Relaxed structures: Cs2PbSnBr5Cl

In Cs2PbSnBr5Cl, every Pb atom was replaced by Cd or Ba. Each began in the structure of Cs2PbSnBr5Cl, and the atoms and the lattice relaxed within its symmetry.

Cs2CdSnBr5Cl (Amm2), held on the lattice of Cs2PbSnBr5Cl, relaxed in PBEsol (VASP):
{"group": "Amm2", "cell": {"a": 5.843, "b": 11.655, "c": 11.374}, "sites": [["Br", "2a", 0, 0, 0.5152], ["Br", "2a", 0, 0, 0.9861], ["Br", "2b", 0.5, 0, 0.238], ["Br", "4e", 0.5, 0.2422, 0.994], ["Cd", "2b", 0.5, 0, 0.9954], ["Cl", "2b", 0.5, 0, 0.7544], ["Cs", "4d", 0, 0.2483, 0.2551], ["Sn", "2b", 0.5, 0, 0.5125]]}
